Trigonal Pb2Mg5S4Se3 from first principles

Pb2Mg5S4Se3 was modelled from Hg2Zn5S4Se3 (R3m; itself made from ZnS by substitution) by replacing Zn by Mg, then replacing Hg by Pb.

Method
The geometry is from r2SCAN (VASP, 450 eV cutoff) under symmetry constraints. Single-point runs followed with the hybrid HSE06 (VASP).

Computing times, on virtual CPUs of a shared Intel Xeon server
Method | k-points | One run
r2SCAN (VASP) | 7×7×7 | 3.3 min on 8 CPUs
MS1 (VASP) | 7×7×7 | 8.9 min on 4 CPUs
HSEsol (VASP) | 4×4×4 | 19 min on 16 CPUs
HSE06 (VASP) | 4×4×4 | 17 min on 16 CPUs
One run is the wall time to compute the 14-atom cell from scratch, at fixed geometry with those k-points, plus any analysis of its bands, orbitals and charges, which differs between methods. Semilocal runs correct the energies, forces and stresses of HSE06 (VASP) for a coarse k-mesh, and a single run's time leaves them out.

A machine-learned potential finds that this structure, once disturbed, distorts and gains at least 30 meV per atom. Spin-orbit coupling is left out of the properties listed below, though the crystal holds Pb. The formation energy's elemental references include the S8 molecule. The HSE06 k-mesh is coarse, which can put its gap about 0.05 eV off.

Structure
The crystal is trigonal (R3m). Its primitive cell in fractional coordinates:
a, b, c = 4.138, 4.138, 25.68 Å; α, β, γ = 90°, 94.62°, 120°
S 0.0837 0.0419 0.1256
S 0.9223 0.4612 0.3835
S 0.8836 0.9418 0.8254
S 0.6672 0.3336 0.0009
Mg 0.0189 0.0094 0.0283
Mg 0.4343 0.7171 0.1514
Mg 0.8578 0.4289 0.2867
Mg 0.6056 0.8028 0.4083
Mg 0.0284 0.5142 0.5426
Se 0.5025 0.7513 0.2538
Se 0.6737 0.8369 0.5106
Se 0.0968 0.5484 0.6452
Pb 0.8045 0.9023 0.7068
Pb 0.5873 0.2936 0.8809

Properties
Band gap (eV): r2SCAN gives 1.04, HSE06 gives 1.37
Formation energy (eV/atom): r2SCAN gives −1.224
Volume per atom (Å³): r2SCAN gives 27.08
Harmonic-mean electron mass (m_e): r2SCAN gives 1.072

In r2SCAN the gap is indirect; the valence edge is mainly S p. mBJ in the program VASP has no result, as it failed a test of convergence.

Stability
At 0 K, the machine-learned potential PET-MAD-S 1.6+D3(BJ) finds it unstable, with imaginary vibration at the zone centre (down to 29i cm⁻¹).